Crystal record: Ti6CuSn2 (P-62m)

This crystal was modelled from Ti6PtSn2 (P-62m) by replacing Pt by Cu.

How was it computed?
The geometry is from r2SCAN (our DFT code, 500 eV cutoff) under symmetry constraints. Values from the hybrid HSE06 (our DFT code) follow a separate relaxation.

Computing times, on virtual CPUs of a shared AMD EPYC server
Method | k-points | One run
r2SCAN (our DFT code) | 5×5×10 | 38 s on 1 CPU
r2SCAN (VASP) | 5×5×10 | not given
r2SCAN+SOC (our DFT code) | 5×5×10 | 67 s on 2 CPUs
HSE06 (our DFT code) | 5×5×10 | 58 s on 6 CPUs
HSEsol (our DFT code) | 5×5×10 | 67 s on 6 CPUs
One run is the wall time to compute the 9-atom cell from scratch, at fixed geometry with those k-points, plus any analysis of its bands, orbitals and charges, which differs between methods.

HSE06 tends to make a metal's bands too wide and its moments too large, so a GGA is often nearer to measurement.

Where are the atoms?
data_Ti6CuSn2
_symmetry_space_group_name_H-M 'P-62m'
_symmetry_Int_Tables_number 189
_cell_length_a 7.383
_cell_length_b 7.383
_cell_length_c 3.376
_cell_angle_alpha 90
_cell_angle_beta 90
_cell_angle_gamma 120
loop_
_atom_site_label
_atom_site_fract_x
_atom_site_fract_y
_atom_site_fract_z
Ti1 0 0.3872 0
Ti2 0 0.7538 0.5
Sn1 0.3333 0.6667 0.5
Cu1 0 0 0

What is known of its stability?
At 0 K, PBEsol in our DFT code finds no imaginary vibration in a supercell of 144 atoms, though the machine-learned potential MACE-MPA-0 finds a vibration that is very soft or unstable.

What does the calculation predict?
Formation energy (eV/atom): r2SCAN gives −0.247, HSE06 gives −0.198
Volume per atom (Å³): r2SCAN gives 17.71, HSE06 gives 17.50

It has no band gap in r2SCAN, and the states at the Fermi level are mainly Ti d. It has none in HSE06 or HSEsol either.